Relaxed structures: Li2PtSb

In Li2PtSb, every Pt atom was replaced by Cu or Pd. Each began in the structure of Li2PtSb, and the atoms and the lattice relaxed within its symmetry.

Li2PtSb (F-43m), relaxed in PBEsol (VASP):
{"group": "F-43m", "cell": {"a": 6.277}, "sites": [["Li", "4b", 0, 0, 0.5], ["Li", "4d", 0.25, 0.25, 0.75], ["Pt", "4c", 0.25, 0.25, 0.25], ["Sb", "4a", 0, 0, 0]]}

Li2PtSb (F-43m), relaxed in rev-vdW-DF2 (CP2K):
{"group": "F-43m", "cell": {"a": 6.379}, "sites": [["Li", "4b", 0, 0, 0.5], ["Li", "4d", 0.25, 0.25, 0.75], ["Pt", "4c", 0.25, 0.25, 0.25], ["Sb", "4a", 0, 0, 0]]}

Li2CuSb (F-43m), relaxed in LDA (GPAW):
{"group": "F-43m", "cell": {"a": 6.17}, "sites": [["Cu", "4c", 0.25, 0.25, 0.25], ["Li", "4b", 0, 0, 0.5], ["Li", "4d", 0.25, 0.25, 0.75], ["Sb", "4a", 0, 0, 0]]}

Li2CuSb (F-43m), relaxed in rev-vdW-DF2 (CP2K):
{"group": "F-43m", "cell": {"a": 6.362}, "sites": [["Cu", "4c", 0.25, 0.25, 0.25], ["Li", "4b", 0, 0, 0.5], ["Li", "4d", 0.25, 0.25, 0.75], ["Sb", "4a", 0, 0, 0]]}

Li2PdSb (F-43m), relaxed in rev-vdW-DF2 (CP2K):
{"group": "F-43m", "cell": {"a": 6.407}, "sites": [["Li", "4b", 0, 0, 0.5], ["Li", "4d", 0.25, 0.25, 0.75], ["Pd", "4c", 0.25, 0.25, 0.25], ["Sb", "4a", 0, 0, 0]]}

Li2CuSb (F-43m), held on the lattice of Li2PtSb, relaxed in PBEsol (VASP):
{"group": "F-43m", "cell": {"a": 6.277}, "sites": [["Cu", "4c", 0.25, 0.25, 0.25], ["Li", "4b", 0, 0, 0.5], ["Li", "4d", 0.25, 0.25, 0.75], ["Sb", "4a", 0, 0, 0]]}

Li2CuSb (F-43m), held on the lattice of Li2PtSb, relaxed in LDA (GPAW):
{"group": "F-43m", "cell": {"a": 6.222}, "sites": [["Cu", "4c", 0.25, 0.25, 0.25], ["Li", "4b", 0, 0, 0.5], ["Li", "4d", 0.25, 0.25, 0.75], ["Sb", "4a", 0, 0, 0]]}

Li2CuSb (F-43m), held on the lattice of Li2PtSb, relaxed in r2SCAN (VASP):
{"group": "F-43m", "cell": {"a": 6.311}, "sites": [["Cu", "4c", 0.25, 0.25, 0.25], ["Li", "4b", 0, 0, 0.5], ["Li", "4d", 0.25, 0.25, 0.75], ["Sb", "4a", 0, 0, 0]]}

Li2CuSb (F-43m), held on the lattice of Li2PtSb, relaxed in rev-vdW-DF2 (CP2K):
{"group": "F-43m", "cell": {"a": 6.379}, "sites": [["Cu", "4c", 0.25, 0.25, 0.25], ["Li", "4b", 0, 0, 0.5], ["Li", "4d", 0.25, 0.25, 0.75], ["Sb", "4a", 0, 0, 0]]}
